Computed properties of YRuZn2 (I4/mmm)

The starting structure is a calculated one from the Alexandria database (agm003184457).

We optimised the atoms and lattice with plane-wave r2SCAN in our DFT code, keeping the symmetry. For comparison we relaxed it with PBEsol (our DFT code).

Computing times, on virtual CPUs of a shared AMD EPYC server
Method | k-points | One run
r2SCAN (our DFT code) | 12×12×12 | 46 s on 1 CPU
PBEsol (our DFT code) | 12×12×12 | 43 s on 1 CPU
OFR2 (VASP) | 12×12×12 | not given
revTPSS (VASP) | 12×12×12 | not given
HSE06 (our DFT code) | 10×10×10 | 41 s on 6 CPUs
HSEsol (our DFT code) | 10×10×10 | 62 s on 6 CPUs
PBEsol+DMFT (w2dynamics) | 14×14×14 | not given
One run is the wall time to compute the 4-atom cell from scratch, at fixed geometry with those k-points, plus any analysis of its bands, orbitals and charges, which differs between methods. DMFT's k-points and times are for primitive cells, which can have fewer atoms, and one run covers its bands and all the iterations of its loop.

The plasma energy is the unscreened one, from the bands' slopes on the Fermi surface, which was sampled on a fine grid of its own, and not on the k-mesh. It is not the plasmon's energy, which is shifted by transitions between bands. Among metals that have been measured, Drude fits to optical data mostly come within 10% of such values for simple and noble metals. They are up to about 40% lower for transition metals and their compounds, and lower still for strongly correlated ones. The mean over directions is a root mean square. The resistivity is only the part that phonons cause in a perfect, ordered crystal, by the Boltzmann equation with harmonic phonons and no thermal expansion. In tests, half of 74 compounds measured 1.1 to 2 times r2SCAN's value, or 1.2 to 2.1 times PBEsol's, in part from their defects. A quarter measured more, carbides often several times as much, and a few about a third less than was computed. The mean over directions is the inverse of the mean conductivity, and is near a polycrystal's value.

data_YRuZn2
_symmetry_space_group_name_H-M 'I4/mmm'
_symmetry_Int_Tables_number 139
_cell_length_a 4.042
_cell_length_b 4.042
_cell_length_c 8.192
_cell_angle_alpha 90
_cell_angle_beta 90
_cell_angle_gamma 90
loop_
_atom_site_label
_atom_site_fract_x
_atom_site_fract_y
_atom_site_fract_z
Zn1 0 0.5 0.25
Y1 0 0 0
Ru1 0 0 0.5

At 0 K, r2SCAN finds no imaginary vibration in a supercell of 500 atoms.

Method | Formation energy (eV/atom) | Volume per atom (Å³) | Resistivity from phonons at 300 K (mean over directions), in μΩ cm | Drude plasma energy (mean over directions), in eV
r2SCAN | −0.296 | 16.73 | 17.7 | 4.93
PBEsol | −0.260 | 16.33 | 15.4 | 4.87

It has no band gap in r2SCAN. It has none in HSE06 or HSEsol either. Dynamical mean-field theory (PBEsol+DMFT in w2dynamics; U = 4.7 eV and J = 0.62 eV on Ru d) describes the paramagnet at 600 K. Such results depend on U and J. The paramagnet is a Fermi liquid. It has a mass enhancement of 1.1 and no large unscreened d moment.